Relaxed structures: In3GaSe3S

In In3GaSe3S, a fraction x of the Se atoms was replaced by Te. Every composition used one cell of 16 atoms with 6 of these sites, and the atoms and the lattice relaxed.

In3GaSe3S (Cm), relaxed in rev-vdW-DF2 (VASP):
{"group": "Cm", "cell": {"a": 6.836, "b": 3.95, "c": 16.623, "beta": 97.86}, "sites": [["Ga", "2a", 0.0008, 0.5, 0.5021], ["In", "2a", 0.0539, 0.5, 0.6621], ["In", "2a", 0.0549, 0, 0.1651], ["In", "2a", 0.4983, 0.5, 0.9949], ["S", "2a", 0.3083, 0, 0.9244], ["Se", "2a", 0.3115, 0.5, 0.4341], ["Se", "2a", 0.4145, 0.5, 0.7435], ["Se", "2a", 0.4156, 0, 0.2469]]}

In3GaTe3S (Cm), relaxed in rev-vdW-DF2 (VASP):
{"group": "Cm", "cell": {"a": 7.248, "b": 4.192, "c": 17.171, "beta": 98.04}, "sites": [["Ga", "2a", 0.4969, 0, 0.4909], ["In", "2a", 0.003, 0, 0.0108], ["In", "2a", 0.446, 0, 0.3362], ["In", "2a", 0.4489, 0.5, 0.8455], ["S", "2a", 0.1894, 0.5, 0.0705], ["Te", "2a", 0.0837, 0, 0.2499], ["Te", "2a", 0.0865, 0.5, 0.7584], ["Te", "2a", 0.1879, 0, 0.5647]]}
